Relaxed structures: InTe

In InTe, every Te atom was replaced by S or Se. Each began in the structure of InTe, and the atoms and the lattice relaxed within its symmetry.

InS (I4/mcm), unstable to distortion according to a learned potential, relaxed in PBEsol (Quantum ESPRESSO):
{"group": "I4/mcm", "cell": {"a": 7.673, "c": 6.544}, "sites": [["In", "4a", 0, 0, 0.25], ["In", "4b", 0, 0.5, 0.25], ["S", "8h", 0.1729, 0.3271, 0.5]]}

InSe (I4/mcm), held on the lattice of InTe, relaxed in PBEsol (Quantum ESPRESSO):
{"group": "I4/mcm", "cell": {"a": 8.308, "c": 7.045}, "sites": [["In", "4a", 0, 0, 0.25], ["In", "4b", 0, 0.5, 0.25], ["Se", "8h", 0.1679, 0.3321, 0.5]]}
